Relaxed structures: La2Rh2Zn

Films of La2Rh2Zn with (001) faces were cut to different thicknesses. Each has the bulk's composition, and bare surfaces. Indices refer to the conventional cell of the ordered crystal (C2/c). The in-plane lattice was held at the bulk's, and all atoms relaxed.

La2Rh2Zn (C2/c), relaxed in PBEsol:
{"group": "C2/c", "cell": {"a": 10.016, "b": 5.501, "c": 8.119, "beta": 108.56}, "sites": [["La", "8f", 0.1473, 0.149, 0.1499], ["Rh", "8f", 0.1312, 0.3542, 0.5228], ["Zn", "4e", 0, 0.3715, 0.75]]}

La2Rh2Zn (C2/c), relaxed in r2SCAN+D3(BJ):
{"group": "C2/c", "cell": {"a": 10.134, "b": 5.528, "c": 8.134, "beta": 108.88}, "sites": [["La", "8f", 0.1473, 0.1505, 0.1501], ["Rh", "8f", 0.1309, 0.3531, 0.5236], ["Zn", "4e", 0, 0.3727, 0.75]]}

The (001) surface of La2Rh2Zn (C2/c), 3.8 Å film, relaxed in r2SCAN:
5
Lattice="5.5703 0 0 -2.7852 5.1045 0 0 0 16.4974" pbc="T T F"
La 0.8 0.254 6.864
Rh 0.8 4.708 7.433
Zn 3.586 1.975 8.249
Rh -1.986 4.348 9.064
La 0.8 3.697 9.634

The (001) surface of La2Rh2Zn (C2/c), 3.8 Å film, relaxed in PBEsol:
5
Lattice="5.501 0 0 -2.7505 5.0081 0 0 0 16.4974" pbc="T T F"
La 0.79 0.303 6.851
Rh 0.788 4.565 7.44
Zn 3.544 1.938 8.249
Rh -1.962 4.319 9.057
La 0.79 3.573 9.646

The (001) surface of La2Rh2Zn (C2/c), 3.8 Å film, relaxed in r2SCAN+D3(BJ):
5
Lattice="5.5283 0 0 -2.7641 5.067 0 0 0 16.4974" pbc="T T F"
La 0.794 0.265 6.847
Rh 0.794 4.651 7.433
Zn 3.559 1.961 8.249
Rh -1.971 4.338 9.064
La 0.794 3.656 9.651

The (001) surface of La2Rh2Zn (C2/c), 7.7 Å film, relaxed in r2SCAN:
10
Lattice="5.5703 0 0 -2.7852 5.1045 0 0 0 20.3456" pbc="T T F"
Rh 3.963 0.061 6.847
La 0.799 0.164 7.206
Zn 3.448 2.044 8.267
La 0.81 3.83 9.127
Rh -1.968 3.932 9.985
Rh 1.968 1.336 10.361
La 4.76 1.438 11.218
Zn 2.123 3.224 12.079
La 1.986 0 13.139
Rh 4.392 0.103 13.499

The (001) surface of La2Rh2Zn (C2/c), 7.7 Å film, relaxed in PBEsol:
10
Lattice="5.501 0 0 -2.7505 5.0081 0 0 0 20.3456" pbc="T T F"
Rh 1.123 4.997 6.867
La 0.805 0.182 7.27
Zn 3.431 2.005 8.241
La 0.798 3.756 9.149
Rh -1.963 3.856 9.991
Rh 1.963 1.313 10.355
La 4.703 1.412 11.197
Zn 2.07 3.163 12.105
La -0.805 4.987 13.075
Rh 4.378 0.172 13.478

The (001) surface of La2Rh2Zn (C2/c), 7.7 Å film, relaxed in r2SCAN+D3(BJ):
10
Lattice="5.5283 0 0 -2.7641 5.067 0 0 0 20.3456" pbc="T T F"
Rh 3.917 0.044 6.833
La 0.796 0.168 7.187
Zn 3.425 2.028 8.256
La 0.8 3.802 9.127
Rh -1.957 3.902 9.986
Rh 1.957 1.328 10.36
La 4.728 1.427 11.218
Zn 2.103 3.201 12.09
La -0.796 5.061 13.158
Rh 4.375 0.118 13.512

The (001) surface of La2Rh2Zn (C2/c), 11.5 Å film, relaxed in r2SCAN:
15
Lattice="5.5703 0 0 -2.7852 5.1045 0 0 0 24.1938" pbc="T T F"
Rh 3.958 0.043 6.805
La 0.773 0.166 7.242
Zn 3.462 1.991 8.257
La 0.783 3.822 9.132
Rh -2.051 3.869 9.946
Rh 1.886 1.31 10.29
La 4.703 1.538 11.371
Zn 2.039 3.292 12.097
La -0.868 5.047 12.823
Rh 4.672 0.17 13.903
Rh 3.52 2.716 14.248
La 0.783 2.763 15.062
Zn -2.109 4.594 15.936
La 3.558 1.314 16.952
Rh 1.173 1.437 17.389

The (001) surface of La2Rh2Zn (C2/c), 11.5 Å film, relaxed in PBEsol:
15
Lattice="5.501 0 0 -2.7505 5.0081 0 0 0 24.1938" pbc="T T F"
Rh 3.868 0.004 6.85
La 0.775 0.224 7.307
Zn 3.444 1.999 8.239
La 0.759 3.786 9.172
Rh -2.04 3.822 9.974
Rh 1.878 1.308 10.267
La 4.666 1.517 11.374
Zn 2.006 3.23 12.097
La -0.835 4.944 12.82
Rh 4.628 0.145 13.927
Rh 3.461 2.638 14.219
La 0.759 2.675 15.022
Zn -2.058 4.462 15.955
La 3.525 1.229 16.887
Rh 1.118 1.448 17.344

The (001) surface of La2Rh2Zn (C2/c), 11.5 Å film, relaxed in r2SCAN+D3(BJ):
15
Lattice="5.5283 0 0 -2.7641 5.067 0 0 0 24.1938" pbc="T T F"
Rh 3.914 0.04 6.803
La 0.774 0.19 7.231
Zn 3.445 1.996 8.249
La 0.772 3.811 9.141
Rh -2.042 3.85 9.958
Rh 1.876 1.312 10.278
La 4.677 1.532 11.374
Zn 2.015 3.268 12.097
La -0.852 5.004 12.819
Rh 4.641 0.158 13.916
Rh 3.487 2.687 14.235
La 0.772 2.726 15.052
Zn -2.083 4.54 15.945
La 3.538 1.279 16.963
Rh 1.15 1.43 17.391
